Hexagonal SnMgS2 from first principles

SnMgS2 was built from SnHgS2 (P-6m2; itself made from InSe by substitution) by replacing Hg by Mg.

We optimised the atoms and lattice with plane-wave rev-vdW-DF2 in VASP, keeping the symmetry. We then ran the hybrid PBE0@PBE (GPAW), r2SCAN (VASP) and LDA (GPAW) on the result.

Computing times, on virtual CPUs of a shared server
Method | k-points | One run
rev-vdW-DF2 (VASP) | 8×8×2 | not given
LDA (GPAW) | 8×8×2 | 2.2 min on 2 CPUs
r2SCAN (VASP) | 8×8×2 | not given
PBE0@PBE (GPAW) | 4×4×1 | 60 s on 2 CPUs
One run is the wall time to compute the 8-atom cell from scratch, at fixed geometry with those k-points, plus any analysis of its bands, orbitals and charges, which differs between methods.

A machine-learned potential finds that this structure, once disturbed, distorts and gains at least 187 meV per atom. The formation energy's elemental references include the S8 molecule.

The crystal is hexagonal (P-6m2). Its primitive cell in fractional coordinates:
a, b, c = 4.006, 4.006, 17.176 Å; α, β, γ = 90°, 90°, 120°
S 0.6667 0.3333 0.8032
S 0.6667 0.3333 0.1968
S 0.3333 0.6667 0.622
S 0.3333 0.6667 0.378
Sn 0.3333 0.6667 0.8819
Sn 0.3333 0.6667 0.1181
Mg 0 0 0.6309
Mg 0 0 0.3691

Mg has 3 S at 2.32 Å; Sn has 3 S at 2.68 Å.

Property | Method and value
Band gap (eV) | rev-vdW-DF2 gives 0.47, PBE0@PBE gives 1.89, r2SCAN gives 0.77, LDA gives 0.38
Formation energy (eV/atom) | rev-vdW-DF2 gives −0.782
Volume per atom (Å³) | rev-vdW-DF2 gives 29.84
Harmonic-mean electron mass (m_e) | rev-vdW-DF2 gives 0.247, LDA gives 0.226

In rev-vdW-DF2 the gap is direct; the valence edge is mainly S p; the conduction edge is mainly Sn p and Sn s. Local-orbital vdW-DF2 in the program SIESTA disagrees on the volume per atom, giving 33.09 Å³.